Trigonal Eu2AgAl6Si4 from first principles

The starting structure is that of Tb2AuAl6Si4 (R-3m), with Tb replaced by Eu, and Au replaced by Ag.

VASP relaxed the atoms and the lattice in PBE+U, with PBE PAW potentials (Al, Si, Ag, Eu), a 520 eV cutoff, Gaussian smearing of 0.1 eV, U = 6 eV on Eu f and 7×7×7 k-points along the computed cell's own vectors. The spins are collinear and spin–orbit coupling is left out, so no moment has an orbital part. An atom's moment is the part within a sphere round it, so the atoms' moments needn't add up to the cell's. In a test, a search of spin orders like the one below ended with antiparallel spins for three in four known antiferromagnets, and with parallel ones for seven in eight ferromagnets.

Computing times, on virtual CPUs of a shared Intel Xeon server
Method | k-points | Work | Runs | Total CPU time
PBE+U (VASP) | 7×7×7 | 1 cell of 26 atoms, relaxed | 8 | 49 h
A total includes any relaxation, mostly from another method's geometry, and further runs for band edges, spin states, other properties or references, whose cells and meshes can differ.

The PBE+U formation energy is against the pure elements, each relaxed by the same method, and has no fitted corrections. In a test on known compounds, such values lay typically 0.05 eV per atom from measured enthalpies, and over 0.18 in one case of ten. It doesn't show whether the crystal is stable against other compounds.

Net spin moment of the 26-atom cell: PBE+U gives 0.00 μB
Formation energy: PBE+U gives −0.245 eV/atom
Volume: PBE+U gives 21.36 Å³ per atom

In PBE+U the state given has antiparallel spins that cancel, and no gap or one of under 0.1 eV. Its spins started with sizes of 7 μB on Eu. The cell was doubled to hold this order. The crystal was first relaxed from a start with parallel spins, and two other patterns of signs were then tried at that geometry. The lower lay 1 meV per atom of Eu below the first state, so it was relaxed in its turn and is the one given. The first had parallel spins, with a net moment of 28.08 μB for this cell. So small a difference leaves the true order open. The relaxation kept the symmetry of the atoms and their starting spins. Any distortions of under 0.02 Å were then averaged out.

The crystal is trigonal (R-3m). Its 26-atom cell in extended XYZ format, in Å:
26
Lattice="2.1031 3.6427 0 -4.2062 0 0 0 2.4285 36.2533" pbc="T T T"
Al -2.103 1.214 15.433
Al -2.103 3.643 2.694
Al -2.103 3.643 10.006
Al -2.103 1.214 8.12
Al -2.103 3.643 17.186
Al -2.103 1.214 0.941
Al 0 2.428 33.559
Al 0 4.857 20.821
Al 0 4.857 28.133
Al 0 2.428 26.247
Al 0 4.857 35.312
Al 0 2.428 19.068
Si -2.103 1.214 3.481
Si -2.103 3.643 7.415
Si -2.103 3.643 14.646
Si -2.103 1.214 10.712
Si 0 2.428 21.608
Si 0 4.857 25.541
Si 0 4.857 32.772
Si 0 2.428 28.839
Ag 0 0 0
Ag -2.103 1.214 18.127
Eu 0 2.428 12.664
Eu 0 2.428 5.463
Eu -2.103 3.643 30.791
Eu -2.103 3.643 23.589

Spin moments in μB, in the same order of atoms:
PBE+U: 0.00 0.00 0.00 0.00 0.00 0.00 0.00 0.00 0.00 0.00 0.00 0.00 −0.01 −0.02 −0.01 −0.02 0.01 0.02 0.01 0.02 0.00 0.00 6.72 6.72 −6.72 −6.72